Hf5Zr3O4 (Cm)

Hf5Zr3O4 was derived from Zr2O (Pnnm) by replacing 62.5% of the Zr by Hf in an ordered pattern.

We optimised the atoms and lattice with plane-wave r2SCAN, keeping the symmetry. For comparison we relaxed it with the hybrid HSE06, PBEsol and the machine-learned potential SevenNet-0.

Computing times, on virtual CPUs of a shared AMD EPYC server
Method | k-points | One run
r2SCAN | 6×6×6 | 4.2 min on 1 CPU
PBEsol | 6×6×6 | 2.7 min on 1 CPU
r2SCAN (second run) | 6×6×6 | 2.4 min on 1 CPU
HSE06 | 6×6×6 | 2.6 min on 8 CPUs
SevenNet-0 | n/a | under 1 s on 1 CPU
One run is the wall time to compute the 12-atom cell from scratch, at fixed geometry with those k-points, plus any analysis of its bands, orbitals and charges, which differs between methods.

HSE06 tends to make a metal's bands too wide and its moments too large, so a GGA is often nearer to measurement. The density of states is a broadened average over interpolated bands, and can be 20% or more from the value at the Fermi level itself.

The crystal is monoclinic (Cm). Its primitive cell in POSCAR format:
Hf5Zr3O4
1.0
-5.1085 -0.0154 -3.1782
5.1085 0.0154 -3.1782
-0.0167 -5.7219 -3.1782
O Hf Zr
4 5 3
Direct
0.9998 0.002 0.9982
0.5001 0.5007 0.9992
0.7538 0.251 0.5
0.249 0.7462 0.5
0.0494 0.2895 0.661
0.4623 0.1988 0.8398
0.9615 0.698 0.8398
0.0384 0.3017 0.1604
0.5379 0.8013 0.1604
0.5503 0.7893 0.6604
0.9497 0.7112 0.3391
0.4478 0.2104 0.3418

Property | r2SCAN | HSE06 | PBEsol | SevenNet-0
Formation energy (eV/atom) | −1.913 | −1.827 | −1.854 | −1.737
Volume per atom (Å³) | 15.48 | 15.46 | 15.14 | 15.80
Bulk modulus (GPa) | n/a | n/a | 177 | n/a
Density of states within 0.4 eV of E_F (states/eV per atom) | 0.37 | 0.26 | 0.42 | n/a
Shear modulus (GPa) | n/a | n/a | 111 | n/a
Debye temperature from elasticity (K) | n/a | n/a | 418 | n/a

It has no band gap in r2SCAN, and the states at the Fermi level are mainly Hf d and Zr d. It has none in HSE06 either.

At 0 K, r2SCAN finds no imaginary vibration at the zone centre, though SevenNet-0 finds it unstable, with imaginary vibration at the zone centre (down to 46i cm⁻¹).